Relaxed structures: SiGe2N4

Shear strain was applied to SiGe2N4 between [001] and [010]. The strain is the decrease of the right angle between them, in hundredths of a radian. Indices refer to the conventional cell of the ordered crystal (P21/m). On the hexagonal axes of the simpler crystal in which Si and Ge aren't told apart, [001] is of the type <11-20> and [010] is of the type <0001>. Only the atoms relaxed in the strained cells.

SiGe2N4 (P21/m), +1.5% shear strain between [001] and [010], relaxed in PBE (Quantum ESPRESSO):
{"group": "P-1", "cell": {"a": 3.048, "b": 7.943, "c": 7.975, "alpha": 60.41, "beta": 89.14, "gamma": 89.58}, "sites": [["Ge", "2i", 0.2452, 0.1667, 0.2376], ["Ge", "2i", 0.2523, 0.5951, 0.1771], ["N", "2i", 0.2441, 0.328, 0.9717], ["N", "2i", 0.2508, 0.7012, 0.3409], ["N", "2i", 0.2529, 0.3295, 0.3418], ["N", "2i", 0.2544, 0.9835, 0.6943], ["Si", "2i", 0.2526, 0.235, 0.5905]]}

SiGe2N4 (P21/m), +3% shear strain between [001] and [010], relaxed in PBE (Quantum ESPRESSO):
{"group": "P-1", "cell": {"a": 3.048, "b": 7.943, "c": 7.976, "alpha": 60.41, "beta": 88.28, "gamma": 89.15}, "sites": [["Ge", "2i", 0.2403, 0.1666, 0.2376], ["Ge", "2i", 0.2546, 0.5951, 0.1771], ["N", "2i", 0.2381, 0.3279, 0.9718], ["N", "2i", 0.2515, 0.701, 0.3411], ["N", "2i", 0.2558, 0.3295, 0.3416], ["N", "2i", 0.2589, 0.9836, 0.6944], ["Si", "2i", 0.2552, 0.2351, 0.5903]]}

SiGe2N4 (P21/m), +4.5% shear strain between [001] and [010], relaxed in PBE (Quantum ESPRESSO):
{"group": "P-1", "cell": {"a": 3.049, "b": 7.944, "c": 7.977, "alpha": 60.4, "beta": 87.42, "gamma": 88.73}, "sites": [["Ge", "2i", 0.2354, 0.1665, 0.2376], ["Ge", "2i", 0.257, 0.5951, 0.1772], ["N", "2i", 0.2321, 0.3276, 0.9718], ["N", "2i", 0.2523, 0.7007, 0.3414], ["N", "2i", 0.2588, 0.3294, 0.3413], ["N", "2i", 0.2634, 0.9838, 0.6945], ["Si", "2i", 0.2578, 0.2353, 0.59]]}
